Crystal record: PdTiGe2 (Pmm2)

This crystal was derived from PdNiGe2 (Pmm2; itself made from NiSi by substitution) by replacing Ni by Ti.

How was it computed?
The geometry is from PBEsol (Quantum ESPRESSO, 45 Ry cutoff) under symmetry constraints. Values from the machine-learned potential MACE-MPA-0 follow a separate relaxation.

Computing times, on virtual CPUs of a shared server
Method | k-points | One run
PBEsol (Quantum ESPRESSO) | 12×12×8 | 2.3 min on 4 CPUs
MACE-MPA-0 | n/a | under 1 s on 1 CPU
One run is the wall time to compute the 4-atom cell from scratch, at fixed geometry with those k-points, plus any analysis of its bands, orbitals and charges, which differs between methods.

The density of states is a broadened average over interpolated bands, and can be 20% or more from the value at the Fermi level itself. The Fermi velocity is from interpolated bands, which at times puts it 10 to 20% too low.

What does the calculation predict?
Property | PBEsol | MACE-MPA-0
Formation energy (eV/atom) | −0.449 | −0.427
Volume per atom (Å³) | 15.52 | 16.28
Bulk modulus (GPa) | n/a | 111
Density of states at E_F (states/eV per atom) | 0.62 | n/a
Mean Fermi velocity (10⁵ m/s) | 3.6 | n/a

It has no band gap in PBEsol.

What is known of its stability?
At 0 K, MACE-MPA-0 finds it unstable, with imaginary vibration in a supercell of 64 atoms (down to 51i cm⁻¹).

Where are the atoms?
data_PdTiGe2
_symmetry_space_group_name_H-M 'Pmm2'
_symmetry_Int_Tables_number 25
_cell_length_a 3.138
_cell_length_b 3.664
_cell_length_c 5.401
_cell_angle_alpha 90
_cell_angle_beta 90
_cell_angle_gamma 90
loop_
_atom_site_label
_atom_site_fract_x
_atom_site_fract_y
_atom_site_fract_z
Ti1 0 0 0.6541
Ge1 0 0 0.1509
Ge2 0.5 0.5 0.8461
Pd1 0.5 0.5 0.349